NbTaSi2 (Cmmm)

This crystal was built from HfTiSi2 (Pmm2; itself made from TiSi by substitution) by replacing Ti by Ta, then replacing Hf by Nb.

Method
VASP relaxed the cell in PBE, with PBE PAW potentials (Si, Nb_sv, Ta_pv), a 500 eV cutoff, Gaussian smearing of 0.1 eV. A copy was also relaxed with the machine-learned potential PET-MAD-S 1.6.

Computing times, on virtual CPUs of a shared server
Method | k-points | One run
PBE (VASP) | 14×14×5 | not given
r2SCAN (Quantum ESPRESSO) | 14×14×5 | 8.6 min on 6 CPUs
PET-MAD-S 1.6 | n/a | under 1 s on 1 CPU
One run is the wall time to compute the 4-atom cell from scratch, at fixed geometry with those k-points, plus any analysis of its bands, orbitals and charges, which differs between methods.

A machine-learned potential finds that this structure, once disturbed, distorts and gains at least 50 meV per atom. The density of states is a broadened average over interpolated bands, and can be 20% or more from the value at the Fermi level itself. The Fermi velocity is from interpolated bands, which at times puts it 10 to 20% too low.

Structure
The crystal is orthorhombic (Cmmm). Its primitive cell in extended XYZ format, in Å:
4
Lattice="1.7834 0 -2.3504 1.7834 0 2.3504 0 -7.559 0" pbc="T T T"
Si 1.783 -1.893 0.239
Si 1.783 -5.666 0.239
Ta 1.783 0 -2.112
Nb 1.783 -3.779 -2.112

Properties
Property | PBE | PET-MAD-S 1.6
Formation energy (eV/atom) | −0.283 | −0.259
Volume per atom (Å³) | 15.84 | 15.82
Density of states at E_F (states/eV per atom) | 0.45 | n/a
Mean Fermi velocity (10⁵ m/s) | 7.4 | n/a

It has no band gap in PBE, and the states at the Fermi level are mainly Nb d and Ta d.

Stability
At 0 K, PET-MAD-S 1.6 finds it unstable, with imaginary vibration at the zone centre (down to 121i cm⁻¹).